Relaxed structures: ScTaO4

Films of ScTaO4 with (001) faces were cut to different thicknesses. Each has the bulk's composition, and bare surfaces. Indices refer to the conventional cell of the ordered crystal (C2/m). The in-plane lattice was held at the bulk's, and all atoms relaxed.

The (001) surface of ScTaO4 (C2/m), 6.5 Å film, relaxed in PBEsol (Quantum ESPRESSO):
12
Lattice="6.7169 -0.0023 0 -1.1305 3.7318 0 0 0 17.8112" pbc="T T F"
O 4.758 3.479 6.496
O 2.762 0.837 6.577
O 0.638 2.23 6.853
Sc 2.839 2.897 6.899
Ta 0.856 0.259 7.135
O 2.929 2.925 8.86
O 0.734 0.222 8.951
Ta 2.807 2.888 10.676
Sc 0.824 0.25 10.912
O 3.025 0.916 10.958
O 0.902 2.31 11.234
O 4.492 3.398 11.315

The (001) surface of ScTaO4 (C2/m), 13.0 Å film, relaxed in PBEsol (Quantum ESPRESSO):
24
Lattice="6.7169 -0.0023 0 -1.1305 3.7318 0 0 0 24.3242" pbc="T T F"
O 4.74 3.473 6.481
O 2.772 0.84 6.614
O 0.635 2.229 6.814
Sc 2.84 2.898 6.948
Ta 0.848 0.257 7.095
O 0.71 0.215 8.905
O 2.936 2.927 8.926
Ta 2.817 2.891 10.757
Sc 0.89 0.27 10.87
O 3.019 0.915 10.877
O 0.871 2.301 11.213
O 4.566 3.42 11.315
O 2.761 2.873 13.01
O 0.87 0.263 13.111
O 5.438 1.647 13.447
Sc 0.85 2.295 13.454
Ta 4.509 3.403 13.568
O 1.03 2.349 15.419
O 4.39 3.367 15.398
Ta 0.892 2.307 17.229
Sc 4.486 3.396 17.377
O 1.105 0.335 17.51
O 5.685 1.722 17.71
O 2.586 2.821 17.843

The (001) surface of ScTaO4 (C2/m), 19.5 Å film, relaxed in PBEsol (Quantum ESPRESSO):
36
Lattice="6.7169 -0.0023 0 -1.1305 3.7318 0 0 0 30.8371" pbc="T T F"
O 4.746 3.475 6.486
O 2.776 0.841 6.614
O 0.64 2.231 6.819
Sc 2.845 2.899 6.947
Ta 0.854 0.259 7.1
O 0.719 0.218 8.911
O 2.938 2.927 8.925
Ta 2.818 2.891 10.755
Sc 0.9 0.273 10.876
O 3.027 0.917 10.877
O 0.878 2.303 11.217
O 4.571 3.422 11.312
O 2.764 2.874 13.008
O 0.884 0.268 13.118
O 5.451 1.651 13.442
Sc 0.861 2.298 13.485
Ta 4.517 3.406 13.547
O 4.378 3.363 15.376
O 1.025 2.348 15.461
Ta 0.886 2.306 17.29
O 1.082 0.328 17.395
Sc 4.542 3.413 17.352
O 5.65 1.712 17.719
O 2.64 2.837 17.829
O 0.832 2.289 19.525
O 4.525 3.408 19.62
O 3.507 1.063 19.96
Sc 5.634 1.707 19.961
Ta 2.585 2.82 20.082
O 5.815 1.762 21.926
O 2.466 2.784 21.912
Ta 5.68 1.721 23.737
Sc 2.558 2.812 23.89
O 4.763 3.48 24.018
O 3.757 1.138 24.223
O 0.657 2.236 24.351
